Tetragonal ZnIn6SnN8 from first principles

ZnIn6SnN8 was derived from ZnAl6SnN8 (P-42m; itself made from GaAl3N4 by substitution) by replacing Al by In.

Method
The geometry is from r2SCAN (our DFT code, 500 eV cutoff) under symmetry constraints. Single-point runs followed with the hybrid HSE06 (VASP).

Computing times, on virtual CPUs of a shared AMD EPYC server
Method | k-points | One run
r2SCAN (our DFT code) | 6×6×3 | 1.9 min on 1 CPU
mBJ (VASP) | 6×6×3 | not given
HSE06 (VASP) | 3×3×2 | not given
HISS (our DFT code) | 3×3×2 | 2.2 min on 1 CPU
One run is the wall time to compute the 16-atom cell from scratch, at fixed geometry with those k-points, plus any analysis of its bands, orbitals and charges, which differs between methods.

For the thermal conductivity, force constants were fitted to randomly displaced supercells, with k-meshes of their own, for the phonons' Boltzmann equation with three-phonon, four-phonon and isotope scattering. The crystal is perfect, ordered and at its 0 K volume, and conduction and scattering by electrons are left out. With r2SCAN or PBEsol, half of about 90 measured crystals came within a fifth and nine in ten within a factor of 2, not counting the softest and most anharmonic, for which no value is given. Where a gap was too narrow for Born charges, long-range dipole forces are left out, which in tests changed a value by up to about 10%. A learned potential lacks long-range dipole forces, and is typically 10 to 25% from DFT.

Structure
The crystal is tetragonal (P-42m). Its primitive cell in POSCAR format:
ZnIn6SnN8
1.0
4.9582 0 0
0 4.9582 0
0 0 9.8392
N In Zn Sn
8 6 1 1
Direct
0.7576 0.7576 0.3795
0.2424 0.2424 0.3795
0.243 0.757 0.1217
0.757 0.243 0.1217
0.757 0.757 0.8783
0.243 0.243 0.8783
0.2424 0.7576 0.6205
0.7576 0.2424 0.6205
0 0.5 0.2593
0.5 0 0.2593
0.5 0.5 0
0 0.5 0.7407
0.5 0 0.7407
0.5 0.5 0.5
0 0 0.5
0 0 0

Stability
At 0 K, r2SCAN finds no imaginary vibration at the zone centre.

Properties
Property | r2SCAN | HSE06
Band gap (eV) | 0.00 | 0.47
Formation energy (eV/atom) | −0.052 | n/a
Volume per atom (Å³) | 15.12 | n/a
Mean lattice thermal conductivity at 300 K (W/(m K)) | 47.8 | n/a

It has no band gap in r2SCAN. The hybrid HISS in our DFT code disagrees on the band gap, giving 1.10 eV.